Relaxed structures: BaC2

In BaC2, every C atom was replaced by Si or Ge. Each began in the structure of BaC2, and the atoms and the lattice relaxed within its symmetry.

BaC2 (C2/c), relaxed in LDA (GPAW):
{"group": "C2/c", "cell": {"a": 7.463, "b": 4.686, "c": 8.068, "beta": 110.68}, "sites": [["Ba", "4e", 0, 0.1882, 0.25], ["C", "8f", 0.2432, 0.3508, 0.947]]}

BaGe2 (I41/amd), relaxed in r2SCAN (VASP):
{"group": "I4_1/amd", "origin": 2, "cell": {"a": 4.794, "c": 14.712}, "sites": [["Ba", "4a", 0, 0.25, 0.875], ["Ge", "8e", 0, 0.25, 0.2918]]}

BaGe2 (I41/amd), relaxed in PBEsol (VASP):
{"group": "I4_1/amd", "origin": 2, "cell": {"a": 4.719, "c": 14.602}, "sites": [["Ba", "4a", 0, 0.25, 0.875], ["Ge", "8e", 0, 0.25, 0.2911]]}

BaGe2 (I41/amd), relaxed in LDA (GPAW):
{"group": "I4_1/amd", "origin": 2, "cell": {"a": 4.681, "c": 14.491}, "sites": [["Ba", "4a", 0, 0.25, 0.875], ["Ge", "8e", 0, 0.25, 0.291]]}
